Relaxed structures: SiGe15

The amount of Bi in SiGe15 was varied, by putting it in place of one Ge atom (site 2 of 15) in cells of 48 and 16 atoms. In each cell the atoms and the lattice relaxed.

SiGe15 (P3m1), relaxed in r2SCAN (GPAW):
{"group": "P3m1", "cell": {"a": 3.995, "c": 26.227}, "sites": [["Ge", "1a", 0, 0, 0.0478], ["Ge", "1a", 0, 0, 0.2017], ["Ge", "1a", 0, 0, 0.2954], ["Ge", "1a", 0, 0, 0.4528], ["Ge", "1a", 0, 0, 0.5462], ["Ge", "1a", 0, 0, 0.7036], ["Ge", "1a", 0, 0, 0.797], ["Ge", "1a", 0, 0, 0.9544], ["Ge", "1b", "1/3", "2/3", 0.0796], ["Ge", "1b", "1/3", "2/3", 0.5777], ["Ge", "1b", "1/3", "2/3", 0.6721], ["Ge", "1c", "2/3", "1/3", 0.3269], ["Ge", "1c", "2/3", "1/3", 0.4212], ["Ge", "1c", "2/3", "1/3", 0.8286], ["Ge", "1c", "2/3", "1/3", 0.9229], ["Si", "1b", "1/3", "2/3", 0.1721]]}

Bi substituting for Ge (site 2 of 15) in SiGe15 (P3m1), 2.22% Bi, relaxed in PBEsol (GPAW):
{"group": "P31m", "cell": {"a": 6.981, "c": 26.356}, "sites": [["Bi", "1a", 0, 0, 0.2956], ["Ge", "1a", 0, 0, 0.0468], ["Ge", "1a", 0, 0, 0.1925], ["Ge", "1a", 0, 0, 0.4529], ["Ge", "1a", 0, 0, 0.5469], ["Ge", "1a", 0, 0, 0.7044], ["Ge", "1a", 0, 0, 0.7974], ["Ge", "1a", 0, 0, 0.9534], ["Ge", "2b", "1/3", "2/3", 0.0457], ["Ge", "2b", "1/3", "2/3", 0.1996], ["Ge", "2b", "1/3", "2/3", 0.2937], ["Ge", "2b", "1/3", "2/3", 0.4563], ["Ge", "2b", "1/3", "2/3", 0.5492], ["Ge", "2b", "1/3", "2/3", 0.7039], ["Ge", "2b", "1/3", "2/3", 0.7972], ["Ge", "2b", "1/3", "2/3", 0.9526], ["Ge", "3c", 0, 0.3319, 0.5791], ["Ge", "3c", 0, 0.3325, 0.6733], ["Ge", "3c", 0, 0.3352, 0.077], ["Ge", "3c", 0, 0.6355, 0.3311], ["Ge", "3c", 0, 0.6624, 0.4248], ["Ge", "3c", 0, 0.6666, 0.828], ["Ge", "3c", 0, 0.667, 0.9222], ["Si", "3c", 0, 0.3376, 0.1692]]}

Bi substituting for Ge (site 2 of 15) in SiGe15 (P3m1), 2.22% Bi, relaxed in PBE (CP2K):
{"group": "P31m", "cell": {"a": 7.077, "c": 26.756}, "sites": [["Bi", "1a", 0, 0, 0.2955], ["Ge", "1a", 0, 0, 0.0467], ["Ge", "1a", 0, 0, 0.1924], ["Ge", "1a", 0, 0, 0.4532], ["Ge", "1a", 0, 0, 0.5471], ["Ge", "1a", 0, 0, 0.7045], ["Ge", "1a", 0, 0, 0.7974], ["Ge", "1a", 0, 0, 0.9534], ["Ge", "2b", "1/3", "2/3", 0.0456], ["Ge", "2b", "1/3", "2/3", 0.1993], ["Ge", "2b", "1/3", "2/3", 0.2934], ["Ge", "2b", "1/3", "2/3", 0.4564], ["Ge", "2b", "1/3", "2/3", 0.5491], ["Ge", "2b", "1/3", "2/3", 0.704], ["Ge", "2b", "1/3", "2/3", 0.7972], ["Ge", "2b", "1/3", "2/3", 0.9528], ["Ge", "3c", 0, 0.3321, 0.5792], ["Ge", "3c", 0, 0.3325, 0.6734], ["Ge", "3c", 0, 0.3352, 0.077], ["Ge", "3c", 0, 0.6348, 0.331], ["Ge", "3c", 0, 0.6623, 0.4249], ["Ge", "3c", 0, 0.6667, 0.8281], ["Ge", "3c", 0, 0.6669, 0.9223], ["Si", "3c", 0, 0.3373, 0.1689]]}

Bi substituting for Ge (site 2 of 15) in SiGe15 (P3m1), 6.67% Bi, relaxed in PBEsol (GPAW):
16
Lattice="-2.0193 3.4976 0 -2.0193 -3.4976 0 0 0 27.1351" pbc="T T T"
Ge 0 0 1.058
Ge -2.019 -1.166 1.874
Si -2.019 -1.166 4.306
Ge 0 0 5.037
Bi 0 0 7.945
Ge -2.019 1.166 9.312
Ge -2.019 1.166 11.797
Ge 0 0 12.596
Ge 0 0 15.06
Ge -2.019 -1.166 15.869
Ge -2.019 -1.166 18.352
Ge 0 0 19.165
Ge 0 0 21.62
Ge -2.019 1.166 22.438
Ge -2.019 1.166 24.918
Ge 0 0 25.733

Bi substituting for Ge (site 2 of 15) in SiGe15 (P3m1), 6.67% Bi, relaxed in r2SCAN (GPAW):
16
Lattice="-2.0144 3.4891 0 -2.0144 -3.4891 0 0 0 27.3014" pbc="T T T"
Ge 0 0 1.008
Ge -2.014 -1.163 1.829
Si -2.014 -1.163 4.269
Ge 0 0 5.011
Bi 0 0 8.093
Ge -2.014 1.163 9.457
Ge -2.014 1.163 11.92
Ge 0 0 12.721
Ge 0 0 15.178
Ge -2.014 -1.163 15.991
Ge -2.014 -1.163 18.468
Ge 0 0 19.284
Ge 0 0 21.739
Ge -2.014 1.163 22.557
Ge -2.014 1.163 25.034
Ge 0 0 25.852

Bi substituting for Ge (site 2 of 15) in SiGe15 (P3m1), 6.67% Bi, relaxed in PBE (CP2K):
16
Lattice="-2.0522 3.5546 0 -2.0522 -3.5546 0 0 0 27.5152" pbc="T T T"
Ge 0 0 1.064
Ge -2.052 -1.185 1.886
Si -2.052 -1.185 4.348
Ge 0 0 5.08
Bi 0 0 8.079
Ge -2.052 1.185 9.457
Ge -2.052 1.185 11.981
Ge 0 0 12.779
Ge 0 0 15.279
Ge -2.052 -1.185 16.094
Ge -2.052 -1.185 18.615
Ge 0 0 19.435
Ge 0 0 21.926
Ge -2.052 1.185 22.747
Ge -2.052 1.185 25.266
Ge 0 0 26.085
